Crystal record: Al2NP (Pmm2)

Al2NP was derived from In2NP (Pmm2; itself made from InP by substitution) by replacing In by Al.

r2SCAN: meta-GGA DFT (our DFT code), gave the structure
PBEsol: plane-wave DFT (our DFT code), relaxed for itself
MACE-MPA-0: machine-learned potential, relaxed for itself

Computing times, on virtual CPUs of a shared AMD EPYC server
Method | k-points | One run
r2SCAN (our DFT code) | 10×3×7 | 48 s on 1 CPU
r2SCAN (VASP) | 10×3×7 | not given
PBEsol (our DFT code) | 10×3×7 | 39 s on 1 CPU
SCAN (VASP) | 10×3×7 | not given
MVS (VASP) | 10×3×7 | not given
HSE06 (our DFT code) | 10×3×7 | 76 s on 4 CPUs
MACE-MPA-0 | n/a | under 1 s on 1 CPU
One run is the wall time to compute the 12-atom cell from scratch, at fixed geometry with those k-points, plus any analysis of its bands, orbitals and charges, which differs between methods.

The formation energy's elemental references include orthorhombic P. The hardness isn't simulated, but is estimated as 0.151 times the shear modulus, by Teter's empirical rule. In tests on known covalent crystals, that was typically within 20% of the measured hardness, and at times 50% off. It leaves out the hardening of real samples by alloying, dopants and other defects.

Property | r2SCAN | PBEsol | MACE-MPA-0
Formation energy (eV/atom) | −0.911 | −0.790 | −0.837
Volume per atom (Å³) | 14.68 | 14.46 | 14.81
Bulk modulus (GPa) | n/a | 100 | 116
Vickers hardness estimate (GPa) | n/a | 8.3 | 8.3

It has no band gap in r2SCAN. It has none in HSE06 either.

At 0 K, PBEsol finds no imaginary vibration at the zone centre.

data_Al2NP
_symmetry_space_group_name_H-M 'Pmm2'
_symmetry_Int_Tables_number 25
_cell_length_a 3.447
_cell_length_b 10.891
_cell_length_c 4.692
_cell_angle_alpha 90
_cell_angle_beta 90
_cell_angle_gamma 90
loop_
_atom_site_label
_atom_site_fract_x
_atom_site_fract_y
_atom_site_fract_z
N1 0 0.3652 0.7577
N2 0.5 0.5 0.2662
P1 0.5 0.1946 0.2557
P2 0 0 0.7647
Al1 0 0.2077 0.9409
Al2 0.5 0 0.4509
Al3 0.5 0.3681 0.5388
Al4 0 0.5 0.0319